Relaxed structures: WSiC2

A uniaxial stress strained WSiC2 along [11-20]. Positive strain is tensile. Indices refer to the conventional cell of the ordered crystal (P3m1). The atoms and the rest of the lattice relaxed, so that the only stress is the imposed one.

WSiC2 (P3m1), relaxed in PBEsol (VASP):
{"group": "P3m1", "cell": {"a": 3.093, "c": 16.654}, "sites": [["C", "1a", 0, 0, 0.3596], ["C", "1a", 0, 0, 0.8721], ["C", "1b", "1/3", "2/3", 0.0577], ["C", "1b", "1/3", "2/3", 0.7214], ["C", "1c", "2/3", "1/3", 0.208], ["C", "1c", "2/3", "1/3", 0.5432], ["Si", "1b", "1/3", "2/3", 0.1722], ["Si", "1b", "1/3", "2/3", 0.8385], ["Si", "1c", "2/3", "1/3", 0.3236], ["W", "1a", 0, 0, 0.4862], ["W", "1a", 0, 0, 0.9997], ["W", "1c", "2/3", "1/3", 0.664]]}

WSiC2 (P3m1), -0.5% uniaxial strain along [11-20], relaxed in PBEsol (VASP):
{"group": "Cm", "cell": {"a": 5.365, "b": 3.078, "c": 16.669, "beta": 90.05}, "sites": [["C", "2a", 0.0009, 0, 0.6405], ["C", "2a", 0.1659, 0.5, 0.9422], ["C", "2a", 0.1674, 0.5, 0.2784], ["C", "2a", 0.333, 0, 0.4567], ["C", "2a", 0.3336, 0, 0.792], ["C", "2a", 0.4986, 0.5, 0.1279], ["Si", "2a", 0.1661, 0.5, 0.1615], ["Si", "2a", 0.1664, 0.5, 0.8278], ["Si", "2a", 0.3337, 0, 0.6765], ["W", "2a", 0.0008, 0, 0.5139], ["W", "2a", 0.335, 0, 0.336], ["W", "2a", 0.4985, 0.5, 0.0004]]}

WSiC2 (P3m1), -1% uniaxial strain along [11-20], relaxed in PBEsol (VASP):
{"group": "Cm", "cell": {"a": 5.372, "b": 3.062, "c": 16.684, "beta": 90.09}, "sites": [["C", "2a", 0.002, 0, 0.6405], ["C", "2a", 0.1652, 0.5, 0.942], ["C", "2a", 0.1681, 0.5, 0.2783], ["C", "2a", 0.3328, 0, 0.4567], ["C", "2a", 0.3339, 0, 0.792], ["C", "2a", 0.4971, 0.5, 0.1279], ["Si", "2a", 0.1653, 0.5, 0.1615], ["Si", "2a", 0.1663, 0.5, 0.8278], ["Si", "2a", 0.3341, 0, 0.6766], ["W", "2a", 0.0018, 0, 0.5141], ["W", "2a", 0.3366, 0, 0.3361], ["W", "2a", 0.4969, 0.5, 0.0004]]}

WSiC2 (P3m1), -1.5% uniaxial strain along [11-20], relaxed in PBEsol (VASP):
{"group": "Cm", "cell": {"a": 5.379, "b": 3.047, "c": 16.699, "beta": 90.15}, "sites": [["C", "2a", 0.0031, 0, 0.6406], ["C", "2a", 0.1645, 0.5, 0.9419], ["C", "2a", 0.1687, 0.5, 0.2781], ["C", "2a", 0.3325, 0, 0.4566], ["C", "2a", 0.3343, 0, 0.7919], ["C", "2a", 0.4955, 0.5, 0.1278], ["Si", "2a", 0.1644, 0.5, 0.1615], ["Si", "2a", 0.1663, 0.5, 0.8278], ["Si", "2a", 0.3346, 0, 0.6766], ["W", "2a", 0.0027, 0, 0.5143], ["W", "2a", 0.3382, 0, 0.3362], ["W", "2a", 0.4952, 0.5, 0.0005]]}

WSiC2 (P3m1), -1.5% uniaxial strain along [11-20], other dimensions held, relaxed in PBEsol (VASP):
{"group": "Cm", "cell": {"a": 5.357, "b": 3.047, "c": 16.654, "beta": 90.0}, "sites": [["C", "2a", 0.0029, 0, 0.6407], ["C", "2a", 0.1649, 0.5, 0.9418], ["C", "2a", 0.168, 0.5, 0.2779], ["C", "2a", 0.3336, 0, 0.4566], ["C", "2a", 0.3341, 0, 0.792], ["C", "2a", 0.496, 0.5, 0.1278], ["Si", "2a", 0.1644, 0.5, 0.1614], ["Si", "2a", 0.1661, 0.5, 0.8278], ["Si", "2a", 0.3346, 0, 0.6767], ["W", "2a", 0.0027, 0, 0.5144], ["W", "2a", 0.3367, 0, 0.3361], ["W", "2a", 0.496, 0.5, 0.0005]]}
